Relaxed structures: SiGe2N4

In SiGe2N4, every N atom was replaced by P or As. Each began in the structure of SiGe2N4, and the atoms and the lattice relaxed within its symmetry.

SiGe2P4 (P21/m), unstable to distortion according to a learned potential, relaxed in PBE (VASP):
{"group": "P2_1/m", "cell": {"a": 9.91, "b": 3.8, "c": 9.926, "beta": 119.14}, "sites": [["Ge", "2e", 0.2142, 0.75, 0.8212], ["Ge", "2e", 0.3977, 0.25, 0.2224], ["P", "2e", 0.0433, 0.25, 0.3866], ["P", "2e", 0.3304, 0.75, 0.6635], ["P", "2e", 0.355, 0.25, 0.9647], ["P", "2e", 0.385, 0.75, 0.3584], ["Si", "2e", 0.1831, 0.75, 0.4061]]}
